Crystal record: Lu2Ge2O5 (P-3m1)

This crystal was modelled from Sc2Ge2O5 (P-3m1; itself made from Ge2Sb2Te5 by substitution) by replacing Sc by Lu.

Our DFT code relaxed the cell in rVV10, with our DFT code's soft PAW datasets, plane waves to 420 eV, Gaussian smearing of 0.02 eV. That geometry also served for the hybrid PBEsol0 (our DFT code) and r2SCAN (VASP).

Computing times, on virtual CPUs of a shared Intel Xeon (Granite Rapids) server
Method | k-points | One run
rVV10 (our DFT code) | 8×8×2 | 30 s on 1 CPU
r2SCAN (VASP) | 8×8×2 | not given
PBEsol0 (our DFT code) | 5×5×1 | 91 s on 2 CPUs
One run is the wall time to compute the 9-atom cell from scratch, at fixed geometry with those k-points, plus any analysis of its bands, orbitals and charges, which differs between methods.

A machine-learned potential finds that this structure, once disturbed, distorts and gains at least 179 meV per atom. The PBEsol0 k-mesh misses a band edge, which was reached by a step of 0.18 eV along the rVV10 bands. The geometry comes from the rVV10 functional, which tends to make lattice constants too large, by up to about 3%.

The crystal is trigonal (P-3m1). Its primitive cell in JSON:
{"lattice_angstrom": [[3.4329, 0.0, 0.0], [-1.7164, 2.973, 0.0], [0.0, 0.0, 12.8168]], "species": ["O", "O", "O", "O", "O", "Lu", "Lu", "Ge", "Ge"], "fractional": [[0.0, 0.0, 0.0], [0.6667, 0.3333, 0.7813], [0.3333, 0.6667, 0.2187], [0.3333, 0.6667, 0.6061], [0.6667, 0.3333, 0.3939], [0.0, 0.0, 0.666], [0.0, 0.0, 0.334], [0.3333, 0.6667, 0.8922], [0.6667, 0.3333, 0.1078]]}

Band gap (eV): rVV10 gives 0.81, PBEsol0 gives 2.13, r2SCAN gives 0.98
Formation energy (eV/atom): rVV10 gives −2.297
Volume per atom (Å³): rVV10 gives 14.53
Harmonic-mean electron mass (m_e): rVV10 gives 0.348

In rVV10 the gap is indirect; the valence edge is mainly O p and Ge s.

At 0 K, rVV10 finds it unstable, with imaginary vibration at the zone centre (down to 175i cm⁻¹).